Orthorhombic K2MnNiO3 from first principles

The starting structure is that of Na2Mn2O3 (P212121), with the Mn on one of its sites replaced by Ni, and Na replaced by K.

Method
VASP relaxed the atoms and the lattice in PBE+U, with PBE PAW potentials (O, K_sv, Mn_pv, Ni_pv), a 520 eV cutoff, Gaussian smearing of 0.05 eV, U = 3.9 eV on Mn d, U = 6.2 eV on Ni d and 4×4×2 k-points along the computed cell's own vectors. r2SCAN was run once at that geometry, with no U, from the same starting spins. The spins are collinear and spin–orbit coupling is left out, so no moment has an orbital part. An atom's moment is the part within a sphere round it, so the atoms' moments needn't add up to the cell's. In a test, such moments on V to Ni lay typically 0.2 to 0.4 μB from measured ordered moments. In a test, a search of spin orders like the one below ended with antiparallel spins for three in four known antiferromagnets, and with parallel ones for seven in eight ferromagnets.

Computing times, on virtual CPUs of a shared Intel Xeon server
Method | k-points | Work | Runs | Total CPU time
PBE+U (VASP) | 4×4×2 | 1 cell of 28 atoms, relaxed | 4 | 24 h
r2SCAN (VASP) | 4×4×2 | 1 cell of 28 atoms, fixed geometry | 1 | 3.5 h
A total includes any relaxation, mostly from another method's geometry, and further runs for band edges, spin states, other properties or references, whose cells and meshes can differ.

The PBE+U formation energy is against the pure elements, each relaxed by the same method but with no U on Mn or Ni. It includes the fitted corrections of Wang et al. (2021) that the Materials Project uses: −0.687 eV for each O, −1.668 eV for each Mn and −2.541 eV for each Ni. In a test on known compounds, such values lay typically 0.05 eV per atom from measured enthalpies, and over 0.18 in one case of ten. It doesn't show whether the crystal is stable against other compounds.

Results
Net spin moment of the 28-atom cell: PBE+U gives 28.00 μB, r2SCAN gives 28.00 μB
Formation energy: PBE+U gives −1.468 eV/atom
Volume: PBE+U gives 16.16 Å³ per atom

In PBE+U the state given has parallel spins, and a gap at the computed k-points. Its spins started with sizes of 5 μB on Mn and 3 μB on Ni. The crystal was first relaxed from a start with parallel spins, and two other patterns of signs were then tried at that geometry. The first state is the one given. The nearest other had antiparallel spins that don't cancel, with a net moment of 12.00 μB for this cell, and lay 21 meV per atom of Mn or Ni above it. An order that wasn't tried may lie lower. The relaxation kept the symmetry of the atoms and their starting spins. Any distortions of under 0.02 Å were then averaged out.

Structure
The crystal is orthorhombic, P212121 (No. 19), with a = 6.489 Å, b = 6.559 Å, c = 10.628 Å. These and the sites are of the conventional cell, and the computed one has 28 atoms.

Element | Site | Position | Spin moment in PBE+U (μB) | Spin moment in r2SCAN (μB)
O | 4a | 0.1188, 0.1163, 0.6252 | 0.08 | 0.15
O | 4a | 0.0138, 0.5214, 0.1892 | 0.08 | 0.15
O | 4a | 0.7185, 0.2398, 0.0527 | 0.09 | 0.18
K | 4a | 0.3121, 0.2577, 0.2293 | 0.00 | 0.00
K | 4a | 0.0134, 0.4354, 0.4842 | 0.00 | 0.00
Mn | 4a | 0.1861, 0.7709, 0.2603 | 4.54 | 4.42
Ni | 4a | 0.9724, 0.4313, 0.0077 | 1.80 | 1.67